Relaxed structures: NiAl

In strained NiAl, one Ni atom in 16 was replaced by Fe, Co or Cu. All runs used one cell of 32 atoms, in which the atoms and the lattice normal to the strained plane relaxed.

NiAl (P4/mmm), under -1% of biaxial strain in the (001) plane, relaxed in PBE (VASP):
{"group": "P4/mmm", "cell": {"a": 2.864, "c": 2.934}, "sites": [["Al", "1d", 0.5, 0.5, 0.5], ["Ni", "1a", 0, 0, 0]]}

Fe substituting for Ni in NiAl (P4/mmm), under -1% of biaxial strain in the (001) plane, 1 in 16, relaxed in PBE (VASP):
{"group": "I4/mmm", "cell": {"a": 8.101, "c": 11.72}, "sites": [["Al", "16n", 0, 0.249, 0.3751], ["Al", "16n", 0, 0.2492, 0.1241], ["Fe", "2a", 0, 0, 0], ["Ni", "2b", 0, 0, 0.5], ["Ni", "4c", 0, 0.5, 0], ["Ni", "4d", 0, 0.5, 0.25], ["Ni", "4e", 0, 0, 0.2466], ["Ni", "8f", 0.25, 0.25, 0.25], ["Ni", "8h", 0.2485, 0.2485, 0]]}

Co substituting for Ni in NiAl (P4/mmm), under -1% of biaxial strain in the (001) plane, 1 in 16, relaxed in PBE (VASP):
{"group": "I4/mmm", "cell": {"a": 8.101, "c": 11.711}, "sites": [["Al", "16n", 0, 0.2494, 0.1245], ["Al", "16n", 0, 0.2495, 0.3752], ["Co", "2a", 0, 0, 0], ["Ni", "2b", 0, 0, 0.5], ["Ni", "4c", 0, 0.5, 0], ["Ni", "4d", 0, 0.5, 0.25], ["Ni", "4e", 0, 0, 0.2481], ["Ni", "8f", 0.25, 0.25, 0.25], ["Ni", "8h", 0.2484, 0.2484, 0]]}

Cu substituting for Ni in NiAl (P4/mmm), under -1% of biaxial strain in the (001) plane, 1 in 16, relaxed in PBE (VASP):
{"group": "I4/mmm", "cell": {"a": 8.101, "c": 11.784}, "sites": [["Al", "16n", 0, 0.2497, 0.3752], ["Al", "16n", 0, 0.2529, 0.1265], ["Cu", "2a", 0, 0, 0], ["Ni", "2b", 0, 0, 0.5], ["Ni", "4c", 0, 0.5, 0], ["Ni", "4d", 0, 0.5, 0.25], ["Ni", "4e", 0, 0, 0.2498], ["Ni", "8f", 0.25, 0.25, 0.25], ["Ni", "8h", 0.2499, 0.2499, 0.5]]}
